Computed properties of Ge5Pb3C6 (Cm)

This crystal was modelled from Ge5Si3C6 (Cm; itself made from Ge by substitution) by replacing Si by Pb.

Method
Our DFT code relaxed the cell in r2SCAN, with our DFT code's soft PAW datasets, plane waves to 500 eV, Gaussian smearing of 0.1 eV. A copy was also relaxed with the hybrid HSE06 (our DFT code).

Computing times, on virtual CPUs of a shared AMD EPYC server
Method | k-points | One run
r2SCAN (our DFT code) | 9×6×9 | 3 min on 2 CPUs
r2SCAN+rVV10 (VASP) | 9×6×9 | not given
MS-PBEl (VASP) | 9×6×9 | not given
HSE06 (our DFT code) | 9×6×9 | 1.8 min on 16 CPUs
HISS (our DFT code) | 9×6×9 | 1.9 min on 16 CPUs
One run is the wall time to compute the 14-atom cell from scratch, at fixed geometry with those k-points, plus any analysis of its bands, orbitals and charges, which differs between methods.

An atom moved by 2.2 Å as the cell relaxed, so its bonds may not be those that it was built with. The cell's proportions changed by 36% as it relaxed. A machine-learned potential finds that this structure, once disturbed, distorts and gains at least 5 meV per atom. The formation energy's elemental references include diamond-cubic C. HSE06 tends to make a metal's bands too wide and its moments too large, so a GGA is often nearer to measurement. The density of states is a broadened average over interpolated bands, and can be 20% or more from the value at the Fermi level itself.

Structure
data_Ge5Pb3C6
_symmetry_space_group_name_H-M 'Cm'
_symmetry_Int_Tables_number 8
_cell_length_a 30.549
_cell_length_b 3.273
_cell_length_c 4.799
_cell_angle_alpha 90
_cell_angle_beta 90.55
_cell_angle_gamma 90
loop_
_atom_site_label
_atom_site_fract_x
_atom_site_fract_y
_atom_site_fract_z
C1 0.4729 0 0.1441
C2 0.0458 0 0.8363
C3 0.0826 0 0.9639
C4 0.8245 0 0.6485
C5 0.3836 0 0.1514
C6 0.4296 0 0.3057
Pb1 0.5492 0 0.4011
Pb2 0.6792 0 0.5193
Pb3 0.7678 0 0.9846
Ge1 0.9836 0 0.923
Ge2 0.1448 0 0.0151
Ge3 0.3276 0 0.4036
Ge4 0.8764 0 0.9016
Ge5 0.9325 0 0.5519

Properties
Property | Method and value
Formation energy (eV/atom) | r2SCAN gives 0.680, HSE06 gives 0.760
Volume per atom (Å³) | r2SCAN gives 17.14, HSE06 gives 17.18
Density of states within 0.4 eV of E_F (states/eV per atom) | r2SCAN gives 0.23, HSE06 gives 0.16
Highest phonon at Γ (cm⁻¹) | r2SCAN gives 1731

It has no band gap in r2SCAN. It has none in HSE06 or HISS either.

Stability
At 0 K, r2SCAN finds no imaginary vibration at the zone centre, though PBEsol in our DFT code finds it unstable against strain. In r2SCAN it is unstable against its elements.